Relaxed structures: TaMnPd6

In TaMnPd6 at 10 GPa, every Ta atom was replaced by Ti, V or Nb. Each began in the structure of TaMnPd6, and the atoms and the lattice relaxed at 10 GPa within its symmetry.

TaMnPd6 (P4/mmm), at 10 GPa, spin-polarized, relaxed in OFR2 (VASP):
{"group": "P4/mmm", "cell": {"a": 3.841, "c": 7.661}, "sites": [["Mn", "1b", 0, 0, 0.5], ["Pd", "1c", 0.5, 0.5, 0], ["Pd", "1d", 0.5, 0.5, 0.5], ["Pd", "4i", 0, 0.5, 0.2479], ["Ta", "1a", 0, 0, 0]]}

TaMnPd6 (P4/mmm), at 10 GPa, spin-polarized, relaxed in HSE06 (our DFT code):
{"group": "P4/mmm", "cell": {"a": 3.871, "c": 7.697}, "sites": [["Mn", "1b", 0, 0, 0.5], ["Pd", "1c", 0.5, 0.5, 0], ["Pd", "1d", 0.5, 0.5, 0.5], ["Pd", "4i", 0, 0.5, 0.2444], ["Ta", "1a", 0, 0, 0]]}

TaMnPd6 (P4/mmm), at 10 GPa, spin-polarized, relaxed in HSE12 (our DFT code):
{"group": "P4/mmm", "cell": {"a": 3.869, "c": 7.701}, "sites": [["Mn", "1b", 0, 0, 0.5], ["Pd", "1c", 0.5, 0.5, 0], ["Pd", "1d", 0.5, 0.5, 0.5], ["Pd", "4i", 0, 0.5, 0.2438], ["Ta", "1a", 0, 0, 0]]}

TiMnPd6 (P4/mmm), at 10 GPa, spin-polarized, relaxed in PBEsol (our DFT code):
{"group": "P4/mmm", "cell": {"a": 3.801, "c": 7.613}, "sites": [["Mn", "1b", 0, 0, 0.5], ["Pd", "1c", 0.5, 0.5, 0], ["Pd", "1d", 0.5, 0.5, 0.5], ["Pd", "4i", 0, 0.5, 0.2483], ["Ti", "1a", 0, 0, 0]]}

TiMnPd6 (P4/mmm), at 10 GPa, spin-polarized, relaxed in r2SCAN (our DFT code):
{"group": "P4/mmm", "cell": {"a": 3.832, "c": 7.676}, "sites": [["Mn", "1b", 0, 0, 0.5], ["Pd", "1c", 0.5, 0.5, 0], ["Pd", "1d", 0.5, 0.5, 0.5], ["Pd", "4i", 0, 0.5, 0.2466], ["Ti", "1a", 0, 0, 0]]}

TiMnPd6 (P4/mmm), at 10 GPa, spin-polarized, relaxed in OFR2 (VASP):
{"group": "P4/mmm", "cell": {"a": 3.808, "c": 7.631}, "sites": [["Mn", "1b", 0, 0, 0.5], ["Pd", "1c", 0.5, 0.5, 0], ["Pd", "1d", 0.5, 0.5, 0.5], ["Pd", "4i", 0, 0.5, 0.2477], ["Ti", "1a", 0, 0, 0]]}

TiMnPd6 (P4/mmm), at 10 GPa, spin-polarized, relaxed in HSE06 (our DFT code):
{"group": "P4/mmm", "cell": {"a": 3.828, "c": 7.736}, "sites": [["Mn", "1b", 0, 0, 0.5], ["Pd", "1c", 0.5, 0.5, 0], ["Pd", "1d", 0.5, 0.5, 0.5], ["Pd", "4i", 0, 0.5, 0.2439], ["Ti", "1a", 0, 0, 0]]}

VMnPd6 (P4/mmm), at 10 GPa, spin-polarized, relaxed in PBEsol (our DFT code):
{"group": "P4/mmm", "cell": {"a": 3.785, "c": 7.573}, "sites": [["Mn", "1b", 0, 0, 0.5], ["Pd", "1c", 0.5, 0.5, 0], ["Pd", "1d", 0.5, 0.5, 0.5], ["Pd", "4i", 0, 0.5, 0.2444], ["V", "1a", 0, 0, 0]]}

VMnPd6 (P4/mmm), at 10 GPa, spin-polarized, relaxed in r2SCAN (our DFT code):
{"group": "P4/mmm", "cell": {"a": 3.814, "c": 7.645}, "sites": [["Mn", "1b", 0, 0, 0.5], ["Pd", "1c", 0.5, 0.5, 0], ["Pd", "1d", 0.5, 0.5, 0.5], ["Pd", "4i", 0, 0.5, 0.2435], ["V", "1a", 0, 0, 0]]}

VMnPd6 (P4/mmm), at 10 GPa, spin-polarized, relaxed in OFR2 (VASP):
{"group": "P4/mmm", "cell": {"a": 3.795, "c": 7.582}, "sites": [["Mn", "1b", 0, 0, 0.5], ["Pd", "1c", 0.5, 0.5, 0], ["Pd", "1d", 0.5, 0.5, 0.5], ["Pd", "4i", 0, 0.5, 0.2436], ["V", "1a", 0, 0, 0]]}

NbMnPd6 (P4/mmm), at 10 GPa, spin-polarized, relaxed in PBEsol (our DFT code):
{"group": "P4/mmm", "cell": {"a": 3.833, "c": 7.648}, "sites": [["Mn", "1b", 0, 0, 0.5], ["Nb", "1a", 0, 0, 0], ["Pd", "1c", 0.5, 0.5, 0], ["Pd", "1d", 0.5, 0.5, 0.5], ["Pd", "4i", 0, 0.5, 0.2489]]}

NbMnPd6 (P4/mmm), at 10 GPa, spin-polarized, relaxed in r2SCAN (our DFT code):
{"group": "P4/mmm", "cell": {"a": 3.864, "c": 7.706}, "sites": [["Mn", "1b", 0, 0, 0.5], ["Nb", "1a", 0, 0, 0], ["Pd", "1c", 0.5, 0.5, 0], ["Pd", "1d", 0.5, 0.5, 0.5], ["Pd", "4i", 0, 0.5, 0.2475]]}

NbMnPd6 (P4/mmm), at 10 GPa, spin-polarized, relaxed in OFR2 (VASP):
{"group": "P4/mmm", "cell": {"a": 3.841, "c": 7.661}, "sites": [["Mn", "1b", 0, 0, 0.5], ["Nb", "1a", 0, 0, 0], ["Pd", "1c", 0.5, 0.5, 0], ["Pd", "1d", 0.5, 0.5, 0.5], ["Pd", "4i", 0, 0.5, 0.2484]]}

NbMnPd6 (P4/mmm), at 10 GPa, spin-polarized, relaxed in HSE06 (our DFT code):
{"group": "P4/mmm", "cell": {"a": 3.867, "c": 7.71}, "sites": [["Mn", "1b", 0, 0, 0.5], ["Nb", "1a", 0, 0, 0], ["Pd", "1c", 0.5, 0.5, 0], ["Pd", "1d", 0.5, 0.5, 0.5], ["Pd", "4i", 0, 0.5, 0.2448]]}

NbMnPd6 (P4/mmm), at 10 GPa, spin-polarized, relaxed in HSE12 (our DFT code):
{"group": "P4/mmm", "cell": {"a": 3.865, "c": 7.713}, "sites": [["Mn", "1b", 0, 0, 0.5], ["Nb", "1a", 0, 0, 0], ["Pd", "1c", 0.5, 0.5, 0], ["Pd", "1d", 0.5, 0.5, 0.5], ["Pd", "4i", 0, 0.5, 0.2442]]}
